Magnetic moments of GdNi4Sn2 (P42/mnm)

The starting structure is that of LuFe4Ge2 (Pnnm), with Lu replaced by Gd, Fe replaced by Ni, and Ge replaced by Sn.

Method
VASP relaxed the atoms and the lattice in PBE+U, with PBE PAW potentials (Ni_pv, Sn_d, Gd), a 520 eV cutoff, Gaussian smearing of 0.1 eV, U = 6 eV on Gd f and 4×4×4 k-points along the computed cell's own vectors. The spins are collinear and spin–orbit coupling is left out, so no moment has an orbital part. An atom's moment is the part within a sphere round it, so the atoms' moments needn't add up to the cell's. In a test, a search of spin orders like the one below ended with antiparallel spins for three in four known antiferromagnets, and with parallel ones for seven in eight ferromagnets.

Computing times, on virtual CPUs of a shared Intel Xeon server
Method | k-points | Work | Runs | Total CPU time
PBE+U (VASP) | 4×4×4 | 1 cell of 28 atoms, relaxed | 10 | 51 h
A total includes any relaxation, mostly from another method's geometry, and further runs for band edges, spin states, other properties or references, whose cells and meshes can differ.

The PBE+U formation energy is against the pure elements, each relaxed by the same method, and has no fitted corrections. In a test on known compounds, such values lay typically 0.05 eV per atom from measured enthalpies, and over 0.18 in one case of ten. It doesn't show whether the crystal is stable against other compounds.

Structure
The crystal is tetragonal (P42/mnm). Its 28-atom cell in POSCAR format:
GdNi4Sn2
1.0
0 0 8.1522
-7.5533 0 -4.0761
0 -7.5533 4.0761
Ni Sn Gd
16 8 4
Direct
0.0211 0.1349 0.5926
0.4789 0.8651 0.4074
0.1362 0.3651 0.0926
0.8638 0.6349 0.9074
0.0211 0.4074 0.8651
0.4789 0.5926 0.1349
0.8638 0.0926 0.3651
0.1362 0.9074 0.6349
0.5211 0.1349 0.5926
0.9789 0.8651 0.4074
0.6362 0.3651 0.0926
0.3638 0.6349 0.9074
0.5211 0.4074 0.8651
0.9789 0.5926 0.1349
0.3638 0.0926 0.3651
0.6362 0.9074 0.6349
0.25 0.7174 0.7174
0.25 0.2826 0.2826
0.2826 0.7826 0.2174
0.7174 0.2174 0.7826
0.75 0.7174 0.7174
0.75 0.2826 0.2826
0.7826 0.7826 0.2174
0.2174 0.2174 0.7826
0 0.5 0.5
0.25 0 0
0.5 0.5 0.5
0.75 0 0

Spin moments in μB, in the same order of atoms:
PBE+U: 0.03 0.03 −0.03 −0.03 0.03 0.03 −0.03 −0.03 −0.03 −0.03 0.03 0.03 −0.03 −0.03 0.03 0.03 0.01 0.01 0.01 0.01 −0.01 −0.01 −0.01 −0.01 6.95 6.95 −6.95 −6.95

Results
Property | Method and value
Net spin moment of the 28-atom cell | PBE+U gives 0.00 μB
Formation energy | PBE+U gives −0.280 eV/atom
Volume | PBE+U gives 16.61 Å³ per atom

In PBE+U the state given has antiparallel spins that cancel, and no gap or one of under 0.1 eV. Its spins started with sizes of 7 μB on Gd. The cell was doubled to hold this order. The crystal was first relaxed from a start with the spin of Gd opposed to those of the 3d metals, and two other patterns of signs were then tried at that geometry. The lower lay 2 meV per atom of Gd below the first state, so it was relaxed in its turn and is the one given. The first had parallel spins, with a net moment of 30.12 μB for this cell. So small a difference leaves the true order open. The relaxation kept the symmetry of the atoms and their starting spins. Any distortions of under 0.02 Å were then averaged out. The crystal started in the space group Pnnm and ended in P42/mnm. That change may belong to this one state at 0 K, and need not be seen in a sample.